Relaxed structures from a DFT study of Cu on Si's site in SiC (F-43m)

They can include metastable forms and reference structures, such as a clean host or a free molecule. Learned potentials proposed many of the starting structures, and made any amorphous part.

A periodic cell (C72CuSi71, atomic moments summing to 1.9 μB), relaxed in r2SCAN:
144
Lattice="-8.7134 -6.535 6.535 -8.7134 -6.535 -6.535 8.7134 -6.535 6.535" pbc="T T T"
Si -6.531 -6.543 -4.351
C -7.624 -7.626 -3.265
C -5.439 -5.446 -3.26
Si -10.891 -8.714 -2.177
Si -6.536 -8.715 -2.176
Si -8.714 -6.535 -2.179
Si -4.354 -6.537 -2.175
C -11.981 -9.803 -1.089
C -7.625 -9.804 -1.087
C -3.276 -9.794 -1.09
C -9.802 -7.625 -1.089
C -5.449 -7.623 -1.089
C -3.266 -5.447 -1.088
Si -10.893 -10.893 0
Si -6.535 -10.893 0
Si -2.185 -10.886 0.008
Si -8.714 -8.715 0.001
Si -4.361 -8.709 0.002
Si -0.001 -8.714 0
Si -6.538 -6.535 0
Si -2.176 -6.535 0
Si -4.361 -4.361 -0.003
Si 0 -4.357 0
Si -2.185 -2.184 -0.008
Cu 0 -0.002 0
C -11.983 -11.982 1.089
C -7.625 -11.983 1.087
C -3.271 -11.978 1.091
C -9.804 -9.805 1.088
C -5.447 -9.802 1.089
C -1.092 -9.8 1.091
C -7.626 -7.625 1.09
C -3.266 -7.623 1.088
C 1.087 -7.625 1.09
C -5.448 -5.447 1.088
C -1.088 -5.446 1.09
C -3.276 -3.277 1.09
C 1.09 -3.27 1.091
C 1.158 -11.912 1.159
C -1.161 -1.158 1.159
Si -10.893 -13.071 2.178
Si -6.536 -13.069 2.178
Si -2.185 -13.062 2.184
Si -13.07 -10.893 2.178
Si -8.716 -10.897 2.174
Si -4.36 -10.89 2.18
Si -0.008 -10.886 2.184
Si -10.892 -8.715 2.176
Si -6.537 -8.714 2.178
Si -2.179 -8.711 2.18
Si 2.177 -8.713 2.179
Si -8.714 -6.535 2.179
Si -4.354 -6.533 2.174
Si 0 -6.535 2.18
Si -2.178 -4.357 2.179
Si 2.178 -4.359 2.18
Si 0.005 -2.184 2.184
C -11.981 -14.16 3.268
C -7.624 -14.158 3.266
C -3.276 -14.16 3.276
C -9.804 -11.983 3.266
C -5.447 -11.981 3.268
C -1.091 -11.979 3.27
C -11.981 -9.803 3.267
C -7.625 -9.812 3.259
C -3.267 -9.803 3.268
C 1.088 -9.794 3.276
C -9.804 -7.626 3.264
C -5.438 -7.625 3.259
C -1.091 -7.623 3.27
C 3.267 -7.624 3.268
C -3.268 -5.446 3.267
C 1.089 -5.447 3.27
C -1.09 -3.276 3.277
C 3.266 -3.268 3.268
Si -10.891 -15.248 4.356
Si -6.536 -15.246 4.356
Si -8.714 -13.07 4.356
Si -4.361 -13.068 4.361
Si -10.892 -10.894 4.355
Si -6.536 -10.893 4.357
Si -2.179 -10.891 4.36
Si 2.177 -10.892 4.356
Si -8.72 -8.719 4.351
Si -4.357 -8.714 4.357
Si -0.002 -8.709 4.362
Si 4.355 -8.715 4.355
Si -6.53 -6.527 4.351
Si -2.18 -6.535 4.358
Si 2.178 -6.536 4.358
Si -4.356 -4.355 4.355
Si 0 -4.362 4.362
Si 4.356 -4.357 4.356
C -7.624 -16.335 5.444
C -9.802 -14.16 5.445
C -5.448 -14.159 5.447
C -7.625 -11.982 5.446
C -3.266 -11.983 5.447
C 1.088 -11.981 5.445
C -9.804 -9.805 5.444
C -5.438 -9.812 5.446
C -1.09 -9.801 5.447
C 3.266 -9.803 5.445
C -7.554 -7.694 5.375
C -3.27 -7.624 5.447
C 1.089 -7.622 5.448
C 5.442 -7.626 5.444
C -5.444 -5.444 5.444
C -1.09 -5.448 5.448
C 3.268 -5.446 5.446
Si -6.531 -17.421 6.527
Si -4.353 -15.245 6.534
Si -6.538 -13.071 6.536
Si -2.176 -13.07 6.536
Si -4.354 -10.896 6.538
Si 0 -10.891 6.534
Si -6.53 -8.719 6.543
Si -2.18 -8.713 6.536
Si 2.178 -8.713 6.535
Si -4.359 -6.535 6.535
Si -0.001 -6.535 6.535
Si 4.357 -6.535 6.535
C -5.438 -16.33 7.625
C -3.265 -14.158 7.623
C -5.448 -11.982 7.624
C -1.088 -11.98 7.624
C -3.268 -9.803 7.625
C 1.089 -9.801 7.623
C -5.444 -7.627 7.627
C -1.09 -7.623 7.622
C 3.268 -7.623 7.624
Si -4.36 -13.073 8.71
Si -2.177 -10.892 8.713
Si 2.178 -10.89 8.711
Si -4.356 -8.715 8.715
Si 0 -8.709 8.709
Si 4.356 -8.713 8.714
C -3.275 -11.981 9.795
C 1.09 -11.979 9.799
C -1.089 -9.794 9.794
C 3.266 -9.803 9.803
Si -2.184 -13.079 10.886
Si 0.006 -10.887 10.886
C -1.16 -11.912 11.912

A periodic cell (C36CuSi35, charge +2, net moment 1 μB), relaxed in HSE06:
72
Lattice="0 -4.3567 8.7134 8.7134 0 4.3567 -4.3567 8.7134 0" pbc="T T T"
C -1.095 3.267 1.094
C 1.165 1.153 1.169
Si 2.197 -0.047 2.2
Si -0.042 2.176 2.201
Si 2.171 4.348 2.175
Si -2.185 4.354 2.189
Si 0 6.519 2.175
C 1.087 -1.091 3.281
C -1.107 1.09 3.288
C 3.266 1.089 3.271
C 1.099 3.263 3.271
C -1.09 5.443 3.265
C 3.27 5.441 3.268
C 1.078 7.616 3.266
Si -0.001 4.357 4.346
Si 2.163 6.521 4.327
Si 0.002 0.001 4.368
Si 4.351 -0.012 4.363
Si 2.176 2.171 4.365
Si 6.513 2.179 4.401
Si 4.352 4.352 4.369
Si -2.168 6.533 4.358
Cu 4.354 8.698 4.364
C 3.268 -1.094 5.449
C 1.086 1.087 5.448
C -1.077 3.267 5.434
C 3.264 3.267 5.447
C -3.264 5.447 5.437
C 1.099 5.45 5.444
C 5.443 5.446 5.448
C 5.425 1.087 5.455
C 3.19 7.595 5.523
Si 0.037 -2.172 6.522
Si 4.365 -2.174 6.532
Si 2.181 0.002 6.531
Si 0.001 2.179 6.534
Si 4.341 2.181 6.544
Si -2.147 4.381 6.504
Si 2.18 4.355 6.532
Si 6.498 0.022 6.572
Si 4.383 6.525 6.554
C -3.195 3.24 7.549
C 1.089 -1.086 7.626
C 5.43 -1.091 7.645
C -1.092 1.091 7.624
C 3.261 1.085 7.627
C 1.09 3.266 7.618
C 5.44 3.264 7.626
C -1.071 5.446 7.621
C 3.261 5.45 7.625
Si 2.195 -2.178 8.677
Si 6.536 -2.179 8.718
Si -0.001 -0.002 8.721
Si 4.34 0.001 8.717
Si -2.168 2.169 8.743
Si 2.17 2.171 8.704
Si 6.523 2.186 8.726
Si 0.008 4.343 8.708
Si 4.362 4.354 8.71
C 5.444 -3.264 9.804
C 3.269 -1.094 9.818
C 7.611 -1.086 9.809
C 1.09 1.082 9.802
C 5.439 1.092 9.819
C -1.08 3.263 9.803
C 3.262 3.265 9.788
Si 4.357 -2.188 10.899
Si 6.531 0.001 10.905
Si 4.322 2.169 10.879
Si 2.159 4.31 10.875
C 7.549 -3.21 11.908
C 5.442 -1.092 11.983

A periodic cell (C36CuSi35, charge +1, net moment 2 μB), relaxed in HSE06:
72
Lattice="0 -4.3567 8.7134 8.7134 0 4.3567 -4.3567 8.7134 0" pbc="T T T"
C 1.149 1.173 1.148
C -1.095 3.28 1.089
Si 2.182 -0.038 2.178
Si -0.036 2.191 2.187
Si -2.182 4.359 2.188
Si 2.175 4.353 2.175
Si 0.004 6.529 2.179
C 1.086 -1.092 3.271
C -1.101 1.094 3.27
C 3.261 1.09 3.26
C 1.095 3.269 3.268
C -1.087 5.447 3.267
C 3.266 5.44 3.269
C 1.088 7.624 3.268
Si 2.171 6.523 4.338
Si 0 0.007 4.354
Si 4.354 -0.004 4.356
Si 2.176 2.176 4.357
Si 6.517 2.197 4.379
Si -0.002 4.358 4.351
Si 4.352 4.356 4.364
Si -2.172 6.536 4.357
Cu 4.352 8.701 4.35
C 3.27 -1.089 5.445
C 1.088 1.091 5.442
C 5.433 1.094 5.445
C -1.08 3.266 5.435
C 3.263 3.267 5.444
C -3.262 5.449 5.444
C 1.095 5.444 5.445
C 5.447 5.44 5.449
C 3.205 7.56 5.526
Si 0.023 -2.158 6.518
Si 4.364 -2.174 6.531
Si 2.185 0.009 6.528
Si 6.516 0.013 6.545
Si 0.002 2.179 6.533
Si 4.349 2.184 6.539
Si -2.164 4.367 6.521
Si 2.182 4.356 6.536
Si 4.372 6.514 6.551
C 1.097 -1.079 7.617
C 5.437 -1.089 7.634
C -1.079 1.079 7.619
C 3.266 1.092 7.626
C -3.186 3.201 7.562
C 1.09 3.267 7.621
C 5.443 3.266 7.627
C -1.076 5.445 7.62
C 3.267 5.437 7.636
Si 2.192 -2.168 8.678
Si 6.538 -2.177 8.714
Si 0.007 0.001 8.715
Si 4.35 0.002 8.71
Si -2.163 2.155 8.728
Si 2.177 2.18 8.711
Si 6.529 2.184 8.72
Si 0.008 4.351 8.711
Si 4.361 4.352 8.72
C 5.451 -3.264 9.807
C 3.271 -1.086 9.809
C 7.62 -1.078 9.792
C 1.093 1.089 9.803
C 5.444 1.087 9.807
C -1.082 3.261 9.798
C 3.269 3.264 9.806
Si 4.358 -2.182 10.893
Si 6.535 -0.001 10.895
Si 4.338 2.163 10.886
Si 2.182 4.336 10.894
C 7.571 -3.17 11.927
C 5.434 -1.081 11.979

A periodic cell (C36CuSi35, net moment 3 μB), relaxed in HSE06:
72
Lattice="0 -4.3567 8.7134 8.7134 0 4.3567 -4.3567 8.7134 0" pbc="T T T"
C -1.089 3.272 1.093
C 1.168 1.167 1.164
Si 2.189 -0.007 2.185
Si -0.007 2.185 2.185
Si -2.181 4.354 2.184
Si 2.179 4.351 2.177
Si -0.003 6.529 2.179
C 1.094 -1.089 3.269
C -1.091 1.096 3.27
C 3.281 1.089 3.274
C 1.092 3.276 3.277
C -1.091 5.443 3.27
C 3.262 5.442 3.267
C 1.086 7.619 3.263
Si 2.172 6.529 4.347
Si 0.004 0.007 4.351
Si 4.365 0 4.359
Si 2.182 2.178 4.354
Si 6.529 2.19 4.367
Si -0.003 4.354 4.358
Si 4.351 4.36 4.36
Si -2.177 6.536 4.358
C 3.274 -1.091 5.443
C 1.092 1.091 5.444
C 5.447 1.091 5.449
C -1.086 3.264 5.441
C 3.263 3.27 5.448
C -3.268 5.446 5.443
C 1.084 5.441 5.443
C 5.445 5.44 5.45
C 3.199 7.554 5.516
Si 0.012 -2.166 6.527
Si 4.362 -2.176 6.534
Si 2.183 0 6.529
Si 6.532 0.011 6.542
Si 0 2.176 6.534
Si 4.354 2.18 6.533
Si -2.176 4.365 6.529
Si 2.175 4.359 6.536
Si 4.368 6.529 6.545
C 1.097 -1.086 7.621
C 5.441 -1.09 7.628
C -1.082 1.081 7.626
C 3.267 1.089 7.621
C -3.198 3.195 7.555
C 1.086 3.266 7.624
C 5.441 3.265 7.627
C -1.087 5.447 7.617
C 3.267 5.437 7.633
Cu 0.002 -4.35 8.714
Si 2.19 -2.172 8.703
Si 6.537 -2.176 8.714
Si 0.006 -0.005 8.715
Si 4.357 0.001 8.71
Si -2.174 2.17 8.726
Si 2.175 2.173 8.709
Si 6.532 2.181 8.717
Si -0.005 4.357 8.708
Si 4.355 4.351 8.721
C 5.439 -3.268 9.792
C 3.278 -1.08 9.803
C 7.625 -1.077 9.793
C 1.09 1.086 9.805
C 5.443 1.086 9.799
C -1.085 3.264 9.802
C 3.26 3.26 9.801
Si 4.361 -2.177 10.891
Si 6.536 0.003 10.892
Si 4.343 2.17 10.887
Si 2.171 4.349 10.886
C 7.55 -3.191 11.906
C 5.439 -1.078 11.981

A periodic cell (C36CuSi35, charge -1, net moment 2 μB), relaxed in HSE06:
72
Lattice="0 -4.3567 8.7134 8.7134 0 4.3567 -4.3567 8.7134 0" pbc="T T T"
C -1.091 3.268 1.09
C 1.16 1.155 1.151
Si 2.183 -0.004 2.178
Si -0.002 2.174 2.178
Si -2.182 4.364 2.173
Si 2.186 4.366 2.185
Si 0.001 6.538 2.178
C 1.089 -1.09 3.265
C -1.092 1.089 3.266
C 3.277 1.089 3.276
C 1.098 3.276 3.268
C -1.088 5.447 3.263
C 3.269 5.462 3.273
C 1.087 7.621 3.271
Si 0.001 0.003 4.35
Si 0.007 4.355 4.348
Si 4.363 0 4.362
Si -2.173 2.179 4.355
Si 2.182 2.182 4.355
Si 6.53 2.177 4.362
Si 4.355 4.372 4.358
Si -2.179 6.535 4.353
Si 2.179 6.547 4.38
Cu 4.357 8.656 4.361
C 3.269 -1.092 5.445
C 1.095 1.087 5.442
C -1.067 3.266 5.42
C 3.268 3.273 5.448
C -3.261 5.443 5.439
C 1.079 5.435 5.444
C 5.444 5.459 5.445
C 5.44 1.09 5.455
C 3.169 7.579 5.537
Si 0.007 -2.183 6.53
Si 4.359 -2.181 6.539
Si 2.18 -0.003 6.535
Si 0.001 2.177 6.529
Si 4.355 2.181 6.536
Si -2.162 4.343 6.518
Si 2.174 4.359 6.537
Si 4.334 6.546 6.534
Si 6.519 -0.013 6.55
C -3.171 3.224 7.533
C 1.096 -1.095 7.622
C 5.42 -1.088 7.646
C -1.074 1.075 7.623
C 3.264 1.091 7.625
C 1.086 3.264 7.625
C 5.446 3.269 7.623
C -1.086 5.442 7.617
C 3.263 5.433 7.638
Si 2.185 -2.185 8.709
Si 6.529 -2.176 8.714
Si 0.006 -0.008 8.712
Si 4.35 0 8.721
Si -2.178 2.189 8.693
Si 2.179 2.18 8.717
Si -0.005 4.357 8.71
Si 4.356 4.353 8.72
C 5.435 -3.268 9.799
C 3.268 -1.079 9.809
C 7.625 -1.083 9.792
C 1.09 1.088 9.804
C 5.446 1.083 9.793
C -1.087 3.263 9.8
C 3.267 3.263 9.806
Si 4.356 -2.172 10.895
Si 6.537 0.002 10.89
Si 4.378 2.19 10.897
Si 2.176 4.353 10.894
C 7.555 -3.198 11.916
C 5.438 -1.076 11.984

A periodic cell (C36CuSi35, charge -2, net moment 1 μB), relaxed in HSE06:
72
Lattice="0 -4.3567 8.7134 8.7134 0 4.3567 -4.3567 8.7134 0" pbc="T T T"
C 1.175 1.17 1.128
C -1.089 3.277 1.089
Si 0.019 2.173 2.15
Si 2.17 0.011 2.154
Si -2.18 4.36 2.174
Si 2.188 4.36 2.183
Si 0.001 6.54 2.183
C -1.08 1.094 3.248
C 1.087 -1.089 3.256
C 3.276 1.086 3.273
C 1.091 3.28 3.27
C -1.094 5.448 3.27
C 3.258 5.45 3.275
C 1.082 7.625 3.276
Si 0.001 0.007 4.339
Si 2.182 2.183 4.347
Si 6.534 2.188 4.342
Si 4.36 0.005 4.362
Si -2.168 2.172 4.35
Si -0.001 4.35 4.355
Si 4.35 4.371 4.356
Si -2.192 6.534 4.358
Si 2.174 6.537 4.382
Cu 4.353 8.708 4.354
C 3.265 -1.092 5.446
C 1.096 1.092 5.439
C 5.445 1.093 5.447
C -1.078 3.263 5.43
C 3.263 3.271 5.449
C 1.064 5.424 5.446
C 5.444 5.442 5.449
C -3.271 5.441 5.455
C 3.169 7.529 5.518
Si 2.18 0.001 6.536
Si 6.545 -0.02 6.516
Si -0.002 2.172 6.534
Si 4.364 2.181 6.532
Si 2.174 4.361 6.541
Si 0 6.53 6.541
Si 4.33 6.54 6.518
Si -0.019 -2.181 6.551
Si -2.186 4.33 6.551
C 1.103 -1.09 7.619
C 5.431 -1.085 7.633
C -1.063 1.063 7.628
C 3.267 1.099 7.625
C -3.167 3.178 7.568
C 1.088 3.262 7.628
C 5.448 3.267 7.628
C -1.087 5.439 7.62
C 3.268 5.428 7.644
Si 2.186 -2.181 8.717
Si 6.532 -2.176 8.714
Si 0.015 -0.011 8.711
Si 4.363 0.005 8.713
Si -2.177 2.172 8.699
Si 2.184 2.185 8.728
Si -0.006 4.357 8.714
Si 4.353 4.351 8.73
C 5.433 -3.269 9.795
C 3.281 -1.066 9.798
C 7.63 -1.073 9.78
C 1.093 1.089 9.808
C 5.45 1.085 9.788
C -1.084 3.259 9.801
C 3.271 3.264 9.825
Si 4.354 -2.168 10.89
Si 6.539 0.002 10.888
Si 4.381 2.182 10.919
Si 2.186 4.38 10.92
C 7.538 -3.164 11.925
C 5.425 -1.064 11.981

A periodic cell (C36CuSi35, charge -3), relaxed in HSE06:
72
Lattice="0 -4.3567 8.7134 8.7134 0 4.3567 -4.3567 8.7134 0" pbc="T T T"
C -1.086 3.269 1.092
C 1.188 1.179 1.181
Si 2.164 0.022 2.158
Si 0.031 2.159 2.156
Si -2.177 4.356 2.169
Si 2.187 4.362 2.187
Si -0.002 6.545 2.179
C 1.095 -1.088 3.27
C -1.081 1.099 3.263
C 3.291 1.083 3.288
C 1.092 3.289 3.28
C -1.09 5.446 3.266
C 3.256 5.453 3.273
C 1.085 7.624 3.268
Si 0 0.007 4.34
Si 2.184 2.182 4.347
Si 6.557 2.166 4.331
Si 4.375 0.004 4.365
Si -2.172 2.169 4.359
Si 0.002 4.355 4.36
Si 4.351 4.377 4.356
Si -2.187 6.533 4.357
Si 2.195 6.56 4.385
C 3.27 -1.092 5.446
C 1.096 1.091 5.443
C -1.079 3.269 5.428
C -3.269 5.442 5.443
C 1.068 5.432 5.443
C 5.454 1.092 5.452
C 3.266 3.271 5.451
C 5.445 5.445 5.452
C 3.175 7.533 5.54
Si -0.024 -2.195 6.55
Si 2.176 -0.01 6.537
Si 6.561 -0.02 6.519
Si -0.01 2.174 6.531
Si 4.365 2.176 6.532
Si 2.175 4.367 6.538
Si 0.002 6.529 6.543
Si 4.333 6.556 6.52
Si -2.202 4.33 6.553
C -3.176 3.172 7.532
C 1.099 -1.096 7.623
C 5.43 -1.082 7.632
C -1.07 1.067 7.63
C 3.263 1.093 7.622
C 1.086 3.261 7.62
C 5.449 3.264 7.627
C -1.094 5.441 7.617
C 3.273 5.426 7.644
Cu 0.002 -4.352 8.714
Si 2.166 -2.203 8.736
Si 6.531 -2.176 8.711
Si 0.007 -0.016 8.71
Si 4.359 -0.002 8.715
Si -2.2 2.194 8.691
Si 2.179 2.183 8.722
Si 4.353 4.349 8.729
Si -0.016 4.359 8.706
C 5.425 -3.275 9.781
C 3.276 -1.067 9.802
C 7.629 -1.071 9.78
C 1.089 1.087 9.804
C 5.439 1.076 9.782
C -1.087 3.263 9.799
C 3.265 3.258 9.809
Si 4.357 -2.173 10.889
Si 6.534 0.003 10.887
Si 4.379 2.192 10.916
Si 2.193 4.381 10.911
C 7.528 -3.172 11.884
C 5.427 -1.065 11.986

A periodic cell (C36CuSi35, charge +3), relaxed in HSE06:
72
Lattice="0 -4.3567 8.7134 8.7134 0 4.3567 -4.3567 8.7134 0" pbc="T T T"
C -1.096 3.266 1.087
C 1.172 1.157 1.178
Si 2.2 -0.051 2.198
Si -0.045 2.18 2.199
Si -2.187 4.344 2.187
Si -0.007 6.511 2.167
C 1.085 -1.093 3.276
C -1.108 1.088 3.281
C 3.265 1.088 3.266
C 1.094 3.266 3.273
C -1.097 5.439 3.26
C 3.263 5.425 3.258
C 1.072 7.613 3.253
Si -0.014 4.359 4.344
Si 2.155 6.507 4.295
Si -0.001 -0.004 4.362
Si 4.346 -0.018 4.354
Si 2.173 2.167 4.358
Si 6.508 2.184 4.396
Si 4.347 4.338 4.361
Si -2.172 6.528 4.353
C 3.263 -1.096 5.439
C 1.081 1.084 5.438
C 5.423 1.085 5.441
C -1.092 3.257 5.435
C 3.259 3.261 5.439
C -3.274 5.443 5.43
C 5.441 5.428 5.442
C 1.1 5.452 5.44
C 3.211 7.563 5.496
Si 0.034 -2.166 6.512
Si 2.177 0.001 6.521
Si 6.507 0.037 6.547
Si -0.002 2.175 6.526
Si 4.336 2.178 6.536
Si 2.177 4.347 6.521
Si -2.17 4.393 6.51
Si 0.001 6.538 6.517
Si 4.404 6.509 6.551
C 1.083 -1.086 7.617
C 5.438 -1.098 7.624
C -1.098 1.089 7.609
C 3.258 1.081 7.616
C -3.22 3.201 7.559
C 1.083 3.263 7.609
C 5.433 3.26 7.619
C -1.079 5.447 7.613
C 3.252 5.448 7.613
Cu -0.006 -4.319 8.707
Si 2.192 -2.173 8.67
Si 6.532 -2.185 8.709
Si -0.006 -0.003 8.715
Si 4.339 0.002 8.7
Si 2.163 2.164 8.69
Si 6.513 2.182 8.715
Si 0 4.338 8.696
Si 4.357 4.348 8.7
Si -2.169 2.151 8.756
C 5.435 -3.267 9.79
C 3.273 -1.091 9.808
C 7.603 -1.088 9.8
C 1.085 1.079 9.793
C 5.437 1.092 9.813
C -1.085 3.259 9.795
C 3.252 3.262 9.774
Si 4.353 -2.194 10.89
Si 2.162 -0.017 10.876
Si 6.523 -0.004 10.898
Si 4.291 2.151 10.861
Si 2.148 4.305 10.858
C 7.538 -3.218 11.895
C 5.439 -1.097 11.971

A periodic cell (C36CuSi35, charge +1), relaxed in HSE06:
72
Lattice="0 -4.3567 8.7134 8.7134 0 4.3567 -4.3567 8.7134 0" pbc="T T T"
C 1.2 1.126 1.115
C -1.095 3.262 1.087
Si 2.215 -0.033 2.184
Si -0.023 2.16 2.167
Si -2.185 4.358 2.179
Si -0.001 6.517 2.178
C 1.093 -1.086 3.263
C -1.095 1.08 3.271
C 3.272 1.095 3.268
C 1.102 3.258 3.252
C -1.093 5.438 3.264
C 3.266 5.463 3.273
C 1.063 7.618 3.267
Si 0.004 4.345 4.337
Si 2.14 6.527 4.341
Si 0.005 -0.005 4.364
Si 4.343 -0.004 4.363
Si -2.175 2.186 4.355
Si 2.181 2.177 4.357
Si 6.49 2.19 4.391
Si 4.35 4.369 4.362
Si -2.177 6.531 4.356
Cu 4.359 8.672 4.354
C 3.264 -1.093 5.447
C 1.095 1.083 5.442
C -1.066 3.26 5.426
C 3.262 3.276 5.443
C -3.262 5.438 5.446
C 1.082 5.435 5.439
C 5.448 5.46 5.437
C 5.41 1.097 5.456
C 3.14 7.619 5.486
Si 4.365 -2.173 6.53
Si 2.181 -0.001 6.536
Si 0.014 2.175 6.53
Si 4.337 2.189 6.543
Si -2.127 4.365 6.508
Si 2.175 4.36 6.528
Si 4.371 6.558 6.519
Si 0.026 -2.198 6.55
Si 6.487 0.022 6.558
C 1.097 -1.101 7.629
C 5.426 -1.082 7.646
C -1.067 1.075 7.62
C 3.26 1.092 7.631
C -3.138 3.257 7.583
C 1.097 3.265 7.622
C 5.439 3.271 7.625
C -1.057 5.445 7.614
C 3.26 5.466 7.608
Si 2.221 -2.177 8.679
Si 6.531 -2.172 8.714
Si 0.01 -0.011 8.716
Si 4.347 0.014 8.722
Si -2.137 2.166 8.723
Si 2.175 2.177 8.716
Si 0.015 4.349 8.708
Si 4.357 4.365 8.708
C 5.442 -3.259 9.801
C 3.277 -1.08 9.814
C 7.618 -1.1 9.815
C 1.092 1.082 9.805
C 5.451 1.111 9.825
C -1.063 3.259 9.801
C 3.263 3.28 9.803
Si 4.359 -2.174 10.895
Si 2.183 0.002 10.889
Si 6.538 0.003 10.904
Si 4.344 2.202 10.905
Si 2.144 4.327 10.889
C 7.51 -3.229 11.959
C 5.434 -1.075 11.982

A periodic cell (C36CuSi35, charge +2, net moment 1 μB), relaxed in DD-RSH-CAM:
72
Lattice="0 -4.3567 8.7134 8.7134 0 4.3567 -4.3567 8.7134 0" pbc="T T T"
C -1.097 3.269 1.094
C 1.184 1.174 1.186
Si 2.206 -0.043 2.205
Si -0.04 2.188 2.203
Si 2.172 4.35 2.175
Si -2.186 4.356 2.19
Si -0.002 6.517 2.179
C 1.094 -1.092 3.277
C -1.103 1.092 3.279
C 3.274 1.092 3.279
C 1.1 3.271 3.275
C -1.093 5.442 3.268
C 3.265 5.446 3.269
C 1.08 7.614 3.264
Si -0.006 4.357 4.35
Si 2.156 6.517 4.333
Si 0.008 0.006 4.36
Si 4.358 -0.012 4.367
Si 2.178 2.177 4.364
Si 6.51 2.189 4.4
Si 4.349 4.357 4.369
Si -2.169 6.534 4.361
Cu 4.354 8.687 4.363
C 3.27 -1.093 5.449
C 1.091 1.088 5.446
C -1.079 3.264 5.434
C -3.263 5.445 5.439
C 5.43 1.091 5.455
C 3.264 3.27 5.45
C 1.094 5.446 5.45
C 5.442 5.449 5.451
C 3.173 7.572 5.542
Si 0.037 -2.167 6.515
Si 4.363 -2.173 6.535
Si 2.184 0.005 6.531
Si 0.001 2.177 6.532
Si 4.343 2.184 6.544
Si -2.15 4.376 6.504
Si 2.176 4.352 6.537
Si 6.498 0.022 6.571
Si 4.381 6.521 6.562
C -3.179 3.214 7.533
C 1.093 -1.091 7.62
C 5.432 -1.091 7.643
C -1.087 1.082 7.621
C 3.264 1.087 7.625
C 1.083 3.264 7.624
C 5.439 3.266 7.629
C -1.079 5.446 7.618
C 3.259 5.444 7.631
Si 2.2 -2.169 8.677
Si 6.533 -2.18 8.719
Si 0.004 -0.007 8.719
Si 4.344 0.001 8.713
Si -2.162 2.16 8.74
Si 2.168 2.167 8.702
Si 6.528 2.185 8.722
Si -0.003 4.344 8.708
Si 4.358 4.351 8.717
C 5.437 -3.265 9.801
C 3.273 -1.086 9.818
C 7.615 -1.083 9.798
C 1.088 1.082 9.803
C 5.444 1.09 9.814
C -1.085 3.257 9.806
C 3.257 3.259 9.792
Si 4.356 -2.186 10.898
Si 6.533 -0.003 10.9
Si 4.323 2.161 10.873
Si 2.154 4.309 10.87
C 7.529 -3.188 11.889
C 5.437 -1.087 11.98

A periodic cell (C36CuSi35, charge +1, net moment 2 μB), relaxed in DD-RSH-CAM:
72
Lattice="0 -4.3567 8.7134 8.7134 0 4.3567 -4.3567 8.7134 0" pbc="T T T"
C -1.096 3.278 1.091
C 1.169 1.173 1.165
Si 2.193 -0.04 2.191
Si -0.038 2.193 2.187
Si -2.181 4.362 2.188
Si 0.006 6.527 2.181
C 1.092 -1.096 3.274
C -1.096 1.096 3.268
C 3.271 1.093 3.267
C 1.097 3.272 3.268
C -1.089 5.448 3.271
C 3.263 5.445 3.269
C 1.091 7.623 3.267
Si 2.168 6.524 4.34
Si 0.004 0.008 4.351
Si 4.362 -0.004 4.361
Si -2.183 2.184 4.359
Si 2.179 2.179 4.356
Si 6.517 2.202 4.372
Si -0.003 4.357 4.352
Si 4.351 4.361 4.361
Si -2.172 6.534 4.366
C 3.272 -1.087 5.446
C 1.092 1.092 5.439
C 5.442 1.095 5.446
C -1.08 3.264 5.434
C 3.267 3.269 5.446
C -3.265 5.446 5.447
C 1.094 5.446 5.448
C 5.445 5.442 5.452
C 3.194 7.55 5.547
Si 0.017 -2.155 6.515
Si 4.362 -2.174 6.533
Si 2.184 0.01 6.528
Si 0.002 2.175 6.532
Si 4.354 2.184 6.537
Si -2.162 4.366 6.517
Si 2.178 4.352 6.537
Si 6.515 0.014 6.553
Si 4.37 6.514 6.558
C 1.097 -1.082 7.614
C 5.434 -1.09 7.633
C -1.077 1.075 7.621
C 3.269 1.093 7.622
C -3.167 3.187 7.552
C 1.085 3.264 7.625
C 5.444 3.27 7.628
C -1.081 5.445 7.618
C 3.263 5.431 7.637
Si 2.193 -2.166 8.673
Si 6.537 -2.176 8.713
Si 0.008 -0.005 8.713
Si 4.351 0.004 8.709
Si -2.16 2.152 8.729
Si 2.176 2.175 8.71
Si -0.001 4.35 8.71
Si 4.357 4.352 8.722
C 5.44 -3.263 9.798
C 3.272 -1.085 9.807
C 7.623 -1.076 9.786
C 1.091 1.086 9.802
C 5.446 1.09 9.807
C -1.084 3.256 9.803
C 3.264 3.263 9.806
Si 4.359 -2.178 10.891
Si 2.177 -0.003 10.886
Si 6.537 -0.001 10.892
Si 4.335 2.164 10.883
Si 2.171 4.341 10.883
C 7.55 -3.158 11.906
C 5.433 -1.076 11.979
Cu 4.344 4.342 13.057
